Relaxed structures: LaY

Films of LaY with (11-20) faces were cut to different thicknesses. Each has the bulk's composition, and bare surfaces. The in-plane lattice was held at the bulk's, and all atoms relaxed.

LaY (R3m), relaxed in PBE:
{"group": "R3m", "cell": {"a": 3.686, "c": 53.173}, "sites": [["La", "3a", 0, 0, 0.0014], ["La", "3a", 0, 0, 0.499], ["La", "3a", 0, 0, 0.6099], ["Y", "3a", 0, 0, 0.1101], ["Y", "3a", 0, 0, 0.3902], ["Y", "3a", 0, 0, 0.8873]]}

The (11-20) surface of LaY (R3m), 3.7 Å film, relaxed in PBE:
12
Lattice="17.8526 0.0001 0 -0.7609 6.338 0 0 0 14.8428" pbc="T T F"
La 2.893 0.067 6.307
La -0.36 3.18 6.367
Y 15 0.054 6.496
Y 11.855 2.494 6.598
Y 5.277 3.767 6.597
La 8.174 6.296 6.616
Y 5.658 0.598 8.246
La 8.554 3.127 8.226
Y 11.474 5.663 8.245
Y 14.62 3.223 8.347
La 0.021 0.011 8.476
La 2.512 3.236 8.535

The (11-20) surface of LaY (R3m), 3.7 Å film, relaxed in r2SCAN:
12
Lattice="17.9016 -0.0029 0 -0.7641 6.3644 0 0 0 14.8428" pbc="T T F"
La 2.844 0.153 6.299
La -0.343 3.231 6.339
Y 11.922 2.694 6.541
Y 14.361 6.118 6.489
Y 5.22 3.747 6.583
La 8.187 6.338 6.618
La 8.569 3.156 8.225
Y 5.602 0.565 8.26
Y 11.54 5.877 8.301
Y 14.743 2.936 8.353
La 0.039 0.049 8.503
La 2.462 3.335 8.544

The (11-20) surface of LaY (R3m), 5.5 Å film, relaxed in PBE:
18
Lattice="17.8526 0.0001 0 -0.7609 6.338 0 0 0 16.6856" pbc="T T F"
La 8.938 0.039 6.506
La 17.466 3.111 6.503
La 2.405 5.904 6.469
Y 14.715 0.493 6.645
Y 11.727 2.656 6.641
Y 5.446 3.7 6.642
Y 5.959 0.645 8.343
La 2.584 2.469 8.343
La 8.573 3.179 8.343
Y 14.485 3.744 8.343
Y 11.185 5.76 8.343
La -0.721 6.311 8.343
Y 14.715 0.493 10.04
Y 11.727 2.656 10.045
Y 5.446 3.7 10.043
La 8.938 0.039 10.179
La 17.466 3.111 10.183
La 2.405 5.904 10.216

The (11-20) surface of LaY (R3m), 5.5 Å film, relaxed in r2SCAN:
18
Lattice="17.9016 -0.0029 0 -0.7641 6.3644 0 0 0 16.6856" pbc="T T F"
La 2.428 6.043 6.435
La 8.984 0.005 6.473
La 17.455 3.143 6.464
Y 14.763 0.476 6.628
Y 11.769 2.677 6.611
Y 5.464 3.615 6.631
La 0.16 0.005 8.343
Y 6.038 0.544 8.343
La 2.446 2.604 8.343
La 8.553 3.123 8.343
Y 14.484 3.735 8.343
Y 11.259 5.817 8.343
Y 14.763 0.476 10.058
Y 11.769 2.677 10.074
Y 5.464 3.615 10.055
La 8.984 0.005 10.213
La 17.455 3.143 10.222
La 2.428 6.043 10.25

The (11-20) surface of LaY (R3m), 7.4 Å film, relaxed in PBE:
24
Lattice="17.8526 0.0001 0 -0.7609 6.338 0 0 0 18.5283" pbc="T T F"
La 2.38 6.017 6.426
La 17.41 3.164 6.53
La 8.212 6.329 6.533
Y 14.713 0.424 6.58
Y 11.732 2.655 6.593
Y 5.484 3.646 6.603
La 17.79 0.005 8.394
Y 5.963 0.626 8.437
La 8.595 3.16 8.38
Y 11.249 5.717 8.446
La 2.704 2.576 8.465
Y 14.39 3.737 8.464
Y 14.771 0.568 10.064
Y 11.629 2.548 10.082
La 17.409 3.174 10.134
Y 5.583 3.795 10.091
La 2.323 5.745 10.064
La 8.215 6.329 10.148
Y 5.865 0.477 11.926
Y 14.332 3.593 11.948
Y 11.351 5.824 11.936
La 8.593 3.16 11.996
La 17.03 6.333 11.998
La 2.76 2.848 12.102

The (11-20) surface of LaY (R3m), 7.4 Å film, relaxed in r2SCAN:
24
Lattice="17.9016 -0.0029 0 -0.7641 6.3644 0 0 0 18.5283" pbc="T T F"
La 2.374 6.165 6.376
Y 14.761 0.367 6.548
La 17.474 3.181 6.515
La 8.242 6.35 6.516
Y 11.788 2.683 6.56
Y 5.463 3.636 6.589
La 17.838 0.012 8.429
Y 5.97 0.61 8.417
La 8.602 3.145 8.408
Y 11.286 5.743 8.446
La 2.717 2.589 8.497
Y 14.431 3.712 8.458
La 2.335 5.771 10.032
Y 14.813 0.53 10.071
Y 11.668 2.561 10.083
La 17.456 3.194 10.099
Y 5.588 3.792 10.112
La 8.22 6.327 10.121
Y 5.845 0.454 11.939
La 17.856 -0.002 12.013
La 8.624 3.167 12.012
Y 14.379 3.549 11.981
Y 11.406 5.865 11.969
La 2.756 2.982 12.153
